Relaxed structures: ScNaV2O7

In ScNaV2O7, a fraction x of the V atoms was replaced by Nb. Every composition used one cell of 11 atoms with 2 of these sites, and the atoms and the lattice relaxed.

ScNaNbVO7 (P1), relaxed in PBEsol (VASP):
11
Lattice="3.4095 -4.4499 0.0314 3.4225 4.4602 -0.0162 -1.1334 -0.0275 5.0049" pbc="T T T"
Sc 3.43 0.912 0.023
Na 3.292 4.316 0.074
O 1.612 0.936 0.924
O 4.517 -0.43 1.144
O 3.513 2.501 1.611
Nb 4.681 -2.041 2.023
O 2.796 -2.458 2.291
V 1.252 -1.988 2.946
O 1.438 -0.49 3.7
O 1.764 2.462 3.764
O 4.188 1.332 4.078

ScNaNbVO7 (P1), relaxed in r2SCAN (VASP):
11
Lattice="3.4286 -4.4327 0.0359 3.4438 4.4445 -0.0271 -1.1447 -0.0362 5.0168" pbc="T T T"
Sc 3.456 0.921 0.014
Na 6.714 -0.119 0.141
O 1.625 0.931 0.92
O 4.536 -0.434 1.148
O 3.546 2.496 1.609
Nb 4.686 -2.041 2.033
O 2.804 -2.488 2.284
V 1.264 -1.994 2.948
O 1.469 -0.491 3.685
O 1.769 2.469 3.764
O 4.215 1.319 4.077

ScNaNb2O7 (C2), relaxed in PBEsol (VASP):
{"group": "C2", "cell": {"a": 6.625, "b": 9.179, "c": 5.337, "beta": 101.24}, "sites": [["Na", "2a", 0, 0.9709, 0], ["Nb", "4c", 0.2491, 0.7774, 0.6121], ["O", "2b", 0, 0.2407, 0.5], ["O", "4c", 0.0658, 0.7773, 0.2853], ["O", "4c", 0.1888, 0.4526, 0.2264], ["O", "4c", 0.2434, 0.1235, 0.1681], ["Sc", "2a", 0, 0.6015, 0]]}

ScNaNb2O7 (C2), relaxed in r2SCAN (VASP):
{"group": "C2", "cell": {"a": 6.671, "b": 9.152, "c": 5.346, "beta": 101.28}, "sites": [["Na", "2a", 0, 0.9718, 0], ["Nb", "4c", 0.2498, 0.7772, 0.6098], ["O", "2b", 0, 0.2404, 0.5], ["O", "4c", 0.0666, 0.7782, 0.2848], ["O", "4c", 0.1904, 0.4529, 0.2274], ["O", "4c", 0.2448, 0.1221, 0.1724], ["Sc", "2a", 0, 0.6015, 0]]}
